Relaxed structures: Pd2Ni3In2

Shear strain was applied to Pd2Ni3In2 between [100] and [010]. The strain is the decrease of the right angle between them, in hundredths of a radian. Indices refer to the conventional cell of the ordered crystal (C2/m). Only the atoms relaxed in the strained cells.

Pd2Ni3In2 (C2/m), relaxed in r2SCAN:
{"group": "C2/m", "cell": {"a": 8.595, "b": 3.836, "c": 6.16, "beta": 97.88}, "sites": [["In", "4i", 0.0803, 0.5, 0.7217], ["Ni", "2a", 0, 0, 0], ["Ni", "4i", 0.1372, 0, 0.4292], ["Pd", "4i", 0.2079, 0.5, 0.1556]]}

Pd2Ni3In2 (C2/m), relaxed in HSE06:
{"group": "C2/m", "cell": {"a": 8.628, "b": 3.835, "c": 6.147, "beta": 97.31}, "sites": [["In", "4i", 0.0815, 0.5, 0.7224], ["Ni", "2a", 0, 0, 0], ["Ni", "4i", 0.1356, 0, 0.4307], ["Pd", "4i", 0.2076, 0.5, 0.1562]]}

Pd2Ni3In2 (C2/m), relaxed in HSEsol:
{"group": "C2/m", "cell": {"a": 8.563, "b": 3.779, "c": 6.068, "beta": 97.02}, "sites": [["In", "4i", 0.0809, 0.5, 0.7219], ["Ni", "2a", 0, 0, 0], ["Ni", "4i", 0.1363, 0, 0.4311], ["Pd", "4i", 0.2077, 0.5, 0.1559]]}

Pd2Ni3In2 (C2/m), +1.5% shear strain between [100] and [010], relaxed in r2SCAN:
{"group": "P-1", "cell": {"a": 3.836, "b": 4.68, "c": 6.159, "alpha": 97.19, "beta": 90.12, "gamma": 113.34}, "sites": [["In", "2i", 0.4178, 0.8393, 0.2783], ["Ni", "1a", 0, 0, 0], ["Ni", "2i", 0.1365, 0.2745, 0.4292], ["Pd", "2i", 0.2912, 0.5842, 0.8444]]}

Pd2Ni3In2 (C2/m), +1.5% shear strain between [100] and [010], relaxed in PBEsol:
{"group": "P-1", "cell": {"a": 3.805, "b": 4.659, "c": 6.133, "alpha": 97.13, "beta": 90.12, "gamma": 113.24}, "sites": [["In", "2i", 0.419, 0.8416, 0.2785], ["Ni", "1a", 0, 0, 0], ["Ni", "2i", 0.1384, 0.2779, 0.4296], ["Pd", "2i", 0.2905, 0.5829, 0.8454]]}

Pd2Ni3In2 (C2/m), +1.5% shear strain between [100] and [010], relaxed in HSE06:
{"group": "P-1", "cell": {"a": 3.836, "b": 4.692, "c": 6.153, "alpha": 96.76, "beta": 90.11, "gamma": 113.27}, "sites": [["In", "2i", 0.4166, 0.8372, 0.2776], ["Ni", "1a", 0, 0, 0], ["Ni", "2i", 0.1357, 0.2714, 0.4307], ["Pd", "2i", 0.2915, 0.5847, 0.8439]]}

Pd2Ni3In2 (C2/m), +1.5% shear strain between [100] and [010], relaxed in HSEsol:
{"group": "P-1", "cell": {"a": 3.779, "b": 4.653, "c": 6.069, "alpha": 96.46, "beta": 90.11, "gamma": 113.1}, "sites": [["In", "2i", 0.4171, 0.8382, 0.2781], ["Ni", "1a", 0, 0, 0], ["Ni", "2i", 0.1363, 0.2727, 0.4311], ["Pd", "2i", 0.2913, 0.5845, 0.8441]]}

Pd2Ni3In2 (C2/m), +3% shear strain between [100] and [010], relaxed in r2SCAN:
{"group": "P-1", "cell": {"a": 3.837, "b": 4.654, "c": 6.159, "alpha": 97.18, "beta": 90.23, "gamma": 112.61}, "sites": [["In", "2i", 0.416, 0.8394, 0.2784], ["Ni", "1a", 0, 0, 0], ["Ni", "2i", 0.136, 0.2747, 0.4294], ["Pd", "2i", 0.2902, 0.5841, 0.8445]]}

Pd2Ni3In2 (C2/m), +3% shear strain between [100] and [010], relaxed in PBEsol:
{"group": "P-1", "cell": {"a": 3.805, "b": 4.633, "c": 6.133, "alpha": 97.13, "beta": 90.23, "gamma": 112.52}, "sites": [["In", "2i", 0.4172, 0.8417, 0.2785], ["Ni", "1a", 0, 0, 0], ["Ni", "2i", 0.138, 0.2781, 0.4298], ["Pd", "2i", 0.2894, 0.5828, 0.8454]]}

Pd2Ni3In2 (C2/m), +3% shear strain between [100] and [010], relaxed in HSE06:
{"group": "P-1", "cell": {"a": 3.836, "b": 4.666, "c": 6.153, "alpha": 96.76, "beta": 90.23, "gamma": 112.54}, "sites": [["In", "2i", 0.4147, 0.8373, 0.2776], ["Ni", "1a", 0, 0, 0], ["Ni", "2i", 0.1358, 0.2717, 0.4309], ["Pd", "2i", 0.2905, 0.5846, 0.844]]}

Pd2Ni3In2 (C2/m), +3% shear strain between [100] and [010], relaxed in HSEsol:
{"group": "P-1", "cell": {"a": 3.78, "b": 4.628, "c": 6.069, "alpha": 96.45, "beta": 90.22, "gamma": 112.37}, "sites": [["In", "2i", 0.4151, 0.8383, 0.2782], ["Ni", "1a", 0, 0, 0], ["Ni", "2i", 0.1365, 0.2729, 0.4312], ["Pd", "2i", 0.2903, 0.5844, 0.8442]]}

Pd2Ni3In2 (C2/m), +4.5% shear strain between [100] and [010], relaxed in r2SCAN:
{"group": "P-1", "cell": {"a": 3.837, "b": 4.628, "c": 6.159, "alpha": 97.17, "beta": 90.35, "gamma": 111.89}, "sites": [["In", "2i", 0.4142, 0.8395, 0.2784], ["Ni", "1a", 0, 0, 0], ["Ni", "2i", 0.1356, 0.2751, 0.4297], ["Pd", "2i", 0.2892, 0.584, 0.8445]]}

Pd2Ni3In2 (C2/m), +4.5% shear strain between [100] and [010], relaxed in PBEsol:
{"group": "P-1", "cell": {"a": 3.806, "b": 4.607, "c": 6.133, "alpha": 97.12, "beta": 90.35, "gamma": 111.79}, "sites": [["In", "2i", 0.4155, 0.8418, 0.2786], ["Ni", "1a", 0, 0, 0], ["Ni", "2i", 0.1377, 0.2785, 0.4301], ["Pd", "2i", 0.2884, 0.5827, 0.8455]]}

Pd2Ni3In2 (C2/m), +4.5% shear strain between [100] and [010], relaxed in HSE06:
{"group": "P-1", "cell": {"a": 3.837, "b": 4.64, "c": 6.153, "alpha": 96.75, "beta": 90.34, "gamma": 111.82}, "sites": [["In", "2i", 0.4127, 0.8374, 0.2776], ["Ni", "1a", 0, 0, 0], ["Ni", "2i", 0.136, 0.2721, 0.4311], ["Pd", "2i", 0.2895, 0.5845, 0.844]]}

Pd2Ni3In2 (C2/m), +4.5% shear strain between [100] and [010], relaxed in HSEsol:
{"group": "P-1", "cell": {"a": 3.78, "b": 4.602, "c": 6.069, "alpha": 96.45, "beta": 90.34, "gamma": 111.64}, "sites": [["In", "2i", 0.4132, 0.8383, 0.2782], ["Ni", "1a", 0, 0, 0], ["Ni", "2i", 0.1367, 0.2732, 0.4315], ["Pd", "2i", 0.2893, 0.5844, 0.8442]]}
